Relaxed structures: AlSb

One point defect at a time was put into AlSb: Al vacancy; Al-on-Sb antisite; O interstitial. The perfect cell has 32 atoms. Its lattice was held, and the atoms relaxed.

A neutral Al vacancy in AlSb (F-43m), 32-atom cell, spin-polarized, relaxed in LDA (VASP):
{"group": "I-43m", "cell": {"a": 12.26}, "sites": [["Al", "6b", 0, 0, 0.5], ["Al", "24g", 0.0053, 0.244, 0.756], ["Sb", "8c", 0.1064, 0.1064, 0.8936], ["Sb", "24g", 0.1262, 0.1262, 0.373]]}

A neutral Al-on-Sb antisite in AlSb (F-43m), 32-atom cell, spin-polarized, relaxed in LDA (VASP):
{"group": "I-43m", "cell": {"a": 12.26}, "sites": [["Al", "2a", 0, 0, 0], ["Al", "8c", 0.1203, 0.1203, 0.1203], ["Al", "24g", 0.1249, 0.1249, 0.6259], ["Sb", "6b", 0, 0, 0.5], ["Sb", "24g", 0.0009, 0.2492, 0.2492]]}

A neutral O interstitial in AlSb (F-43m), 32-atom cell, relaxed in LDA (VASP):
{"group": "R3m", "cell": {"a": 17.339, "c": 10.618}, "sites": [["Al", "3a", 0, 0, 0.0193], ["Al", "9b", 0.0117, 0.5058, 0.0155], ["Al", "9b", 0.0603, 0.1206, 0.6848], ["Al", "9b", 0.1714, 0.0857, 0.3354], ["Al", "18c", 0.0848, 0.4131, 0.6666], ["O", "3a", 0, 0, 0.71], ["Sb", "3a", 0, 0, 0.2708], ["Sb", "9b", 0.0183, 0.5092, 0.2658], ["Sb", "9b", 0.0829, 0.1658, 0.9271], ["Sb", "9b", 0.1851, 0.0926, 0.5828], ["Sb", "18c", 0.083, 0.4154, 0.917]]}
